Relaxed structures: Ga8As5Sb3

One point defect at a time was put into Ga8As5Sb3: Ga vacancy (site 3 of 6); Sb vacancy (site 1 of 2). The perfect cell has 32 atoms. Its lattice was held, and the atoms relaxed.

Ga8As5Sb3 (Pmm2), relaxed in r2SCAN:
{"group": "Pmm2", "cell": {"a": 4.138, "b": 8.278, "c": 11.653}, "sites": [["As", "1c", 0.5, 0, 0.3842], ["As", "1c", 0.5, 0, 0.8656], ["As", "1d", 0.5, 0.5, 0.8661], ["As", "2g", 0, 0.2468, 0.6295], ["Ga", "1a", 0, 0, 0.5051], ["Ga", "1a", 0, 0, 0.9823], ["Ga", "1b", 0, 0.5, 0.5174], ["Ga", "1b", 0, 0.5, 0.9864], ["Ga", "2h", 0.5, 0.2378, 0.257], ["Ga", "2h", 0.5, 0.2482, 0.7476], ["Sb", "1d", 0.5, 0.5, 0.3832], ["Sb", "2g", 0, 0.246, 0.1207]]}

Ga8As5Sb3 (Pmm2), relaxed in PBEsol:
{"group": "Pmm2", "cell": {"a": 4.127, "b": 8.271, "c": 11.632}, "sites": [["As", "1c", 0.5, 0, 0.3843], ["As", "1c", 0.5, 0, 0.8655], ["As", "1d", 0.5, 0.5, 0.8661], ["As", "2g", 0, 0.2467, 0.6294], ["Ga", "1a", 0, 0, 0.5051], ["Ga", "1a", 0, 0, 0.9823], ["Ga", "1b", 0, 0.5, 0.5177], ["Ga", "1b", 0, 0.5, 0.9863], ["Ga", "2h", 0.5, 0.2375, 0.2572], ["Ga", "2h", 0.5, 0.2484, 0.7478], ["Sb", "1d", 0.5, 0.5, 0.3827], ["Sb", "2g", 0, 0.2462, 0.1206]]}

Ga8As5Sb3 (Pmm2), relaxed in r2SCAN+D3(BJ):
{"group": "Pmm2", "cell": {"a": 4.117, "b": 8.237, "c": 11.591}, "sites": [["As", "1c", 0.5, 0, 0.3845], ["As", "1c", 0.5, 0, 0.8655], ["As", "1d", 0.5, 0.5, 0.866], ["As", "2g", 0, 0.2466, 0.6295], ["Ga", "1a", 0, 0, 0.5052], ["Ga", "1a", 0, 0, 0.9821], ["Ga", "1b", 0, 0.5, 0.5176], ["Ga", "1b", 0, 0.5, 0.9863], ["Ga", "2h", 0.5, 0.2376, 0.2571], ["Ga", "2h", 0.5, 0.2483, 0.7476], ["Sb", "1d", 0.5, 0.5, 0.3831], ["Sb", "2g", 0, 0.246, 0.1207]]}

A neutral Ga vacancy (site 3 of 6) in Ga8As5Sb3 (Pmm2), 32-atom cell, relaxed in r2SCAN:
31
Lattice="8.2753 0 0 0 -8.278 0 -4.1377 0 -11.6532" pbc="T T T"
Ga -0.053 -4.118 -11.412
Ga 4.191 -4.118 -11.412
Ga -0.062 -8.262 -11.347
Ga 4.2 -8.262 -11.347
As 2.069 -8.27 -10.08
As 2.069 -4.148 -10.088
As -2.069 -4.183 -9.995
As -2.069 -8.186 -9.931
Ga -2.069 -2.06 -8.749
Ga 2.069 -2.063 -8.706
Ga 2.069 -6.222 -8.634
As -0.095 -6.266 -7.473
As 4.233 -6.266 -7.473
As -0.006 -2.051 -7.331
As 4.144 -2.051 -7.331
Ga -0.017 -4.218 -6.139
Ga 4.155 -4.218 -6.139
Ga 0.002 -8.231 -5.945
Ga 4.136 -8.231 -5.945
As 6.206 -8.266 -4.509
Sb 2.069 -4.182 -4.497
Sb 6.206 -4.131 -4.469
As 2.069 0 -4.501
Ga 2.069 -6.336 -2.993
Ga 6.206 -6.316 -3.002
Ga 2.069 -1.979 -3.03
Ga 6.206 -1.936 -2.998
Sb -0.003 -6.232 -1.383
Sb 4.141 -6.232 -1.383
Sb 0.015 -2.015 -1.399
Sb 4.122 -2.015 -1.399

A neutral Ga vacancy (site 3 of 6) in Ga8As5Sb3 (Pmm2), 32-atom cell, relaxed in PBEsol:
31
Lattice="8.2549 0 0 0 -8.2705 0 -4.1274 0 -11.6319" pbc="T T T"
Ga -0.07 -4.117 -11.373
Ga 4.197 -4.117 -11.373
Ga -0.081 -8.247 -11.299
Ga 4.209 -8.247 -11.299
As 2.064 -8.256 -10.06
As 2.064 -4.152 -10.071
As -2.064 -4.247 -9.919
As -2.064 -8.1 -9.84
Ga -2.064 -2.056 -8.767
Ga 2.064 -2.064 -8.691
Ga 2.064 -6.215 -8.592
As -0.151 -6.268 -7.51
As 4.278 -6.268 -7.51
As -0.014 -2.051 -7.326
As 4.141 -2.051 -7.326
Ga -0.024 -4.228 -6.148
Ga 4.151 -4.228 -6.148
Ga -0.001 -8.216 -5.952
Ga 4.128 -8.216 -5.952
As 2.064 -8.267 -4.513
As 6.191 -8.263 -4.507
Sb 2.064 -4.183 -4.504
Sb 6.191 -4.117 -4.457
Ga 2.064 -6.333 -2.993
Ga 6.191 -6.312 -3.004
Ga 2.064 -1.977 -3.042
Ga 6.191 -1.925 -2.971
Sb -0.004 -6.228 -1.381
Sb 4.131 -6.228 -1.381
Sb 0.029 -2.009 -1.383
Sb 4.098 -2.009 -1.383

A neutral Sb vacancy (site 1 of 2) in Ga8As5Sb3 (Pmm2), 32-atom cell, relaxed in r2SCAN:
31
Lattice="8.2753 0 0 0 -8.278 0 -4.1377 0 -11.6532" pbc="T T T"
Ga 4.023 -8.273 -11.531
Ga -0.047 -4.134 -11.49
Ga 4.109 -4.134 -11.526
Ga 0.027 -8.273 -11.417
As -2.132 -8.273 -10.136
As -2.111 -4.134 -10.097
As 2.051 -4.134 -10.088
As 2.079 -8.273 -9.991
Ga -2.144 -6.221 -8.713
Ga -2.144 -2.046 -8.713
Ga 2.128 -6.158 -8.628
Ga 2.128 -2.109 -8.628
As -0.041 -6.254 -7.329
As -0.041 -2.013 -7.329
As 4.19 -6.124 -7.178
As 4.19 -2.143 -7.178
Ga 0.267 -4.134 -6.173
Ga 4.151 -8.273 -5.925
Ga -0.018 -8.273 -5.819
Ga 4.636 -4.134 -5.51
As 2.071 -8.273 -4.467
As 6.163 -8.273 -4.476
Sb 2.16 -4.134 -4.385
Ga 6.04 -6.098 -3.24
Ga 6.04 -2.169 -3.24
Ga 1.981 -6.331 -2.945
Ga 1.981 -1.937 -2.945
Sb -0.181 -6.193 -1.505
Sb -0.181 -2.074 -1.505
Sb 4.11 -6.23 -1.421
Sb 4.11 -2.037 -1.421

A neutral Sb vacancy (site 1 of 2) in Ga8As5Sb3 (Pmm2), 32-atom cell, relaxed in PBEsol:
31
Lattice="8.2549 0 0 0 -8.2705 0 -4.1274 0 -11.6319" pbc="T T T"
Ga 3.995 -8.265 -11.523
Ga -0.045 -4.13 -11.472
Ga 4.094 -4.13 -11.514
Ga 0.037 -8.265 -11.381
As -2.136 -8.265 -10.131
As -2.107 -4.13 -10.092
As 2.048 -4.13 -10.063
As 2.082 -8.265 -9.937
Ga -2.143 -6.211 -8.691
Ga -2.143 -2.048 -8.691
Ga 2.137 -6.137 -8.583
Ga 2.137 -2.123 -8.583
As -0.04 -6.252 -7.306
As -0.04 -2.008 -7.306
As 4.195 -6.095 -7.126
As 4.195 -2.165 -7.126
Ga 0.283 -4.13 -6.147
Ga 4.171 -8.265 -5.904
Ga -0.038 -8.265 -5.786
Ga 4.69 -4.13 -5.397
As 2.073 -8.265 -4.452
As 6.145 -8.265 -4.414
Sb 2.179 -4.13 -4.343
Ga 5.984 -5.947 -3.42
Ga 5.984 -2.313 -3.42
Ga 1.966 -6.339 -2.894
Ga 1.966 -1.921 -2.894
Sb -0.264 -6.178 -1.548
Sb -0.264 -2.082 -1.548
Sb 4.153 -6.228 -1.443
Sb 4.153 -2.032 -1.443

A neutral Sb vacancy (site 1 of 2) in Ga8As5Sb3 (Pmm2), 32-atom cell, relaxed in r2SCAN+D3(BJ):
31
Lattice="8.2343 0 0 0 -8.2372 0 -4.1171 0 -11.5914" pbc="T T T"
Ga 3.989 -8.232 -11.487
Ga 4.087 -4.113 -11.477
Ga 0.033 -8.232 -11.351
Ga -0.048 -4.113 -11.433
As -2.13 -8.232 -10.09
As -2.103 -4.113 -10.051
As 2.043 -4.113 -10.036
As 2.076 -8.232 -9.921
Ga -2.137 -6.186 -8.668
Ga -2.137 -2.041 -8.668
Ga 2.131 -6.118 -8.569
Ga 2.131 -2.109 -8.569
As -0.041 -6.224 -7.29
As -0.041 -2.002 -7.29
As 4.183 -6.076 -7.115
As 4.183 -2.15 -7.115
Ga 0.293 -4.113 -6.148
Ga 4.142 -8.232 -5.894
Ga -0.022 -8.232 -5.781
Ga 4.649 -4.113 -5.39
As 2.065 -8.232 -4.448
As 6.132 -8.232 -4.445
Sb 2.157 -4.113 -4.341
Ga 5.984 -6.019 -3.286
Ga 5.984 -2.208 -3.286
Ga 1.963 -6.309 -2.918
Ga 1.963 -1.917 -2.918
Sb -0.213 -6.156 -1.52
Sb -0.213 -2.07 -1.52
Sb 4.097 -6.2 -1.419
Sb 4.097 -2.026 -1.419
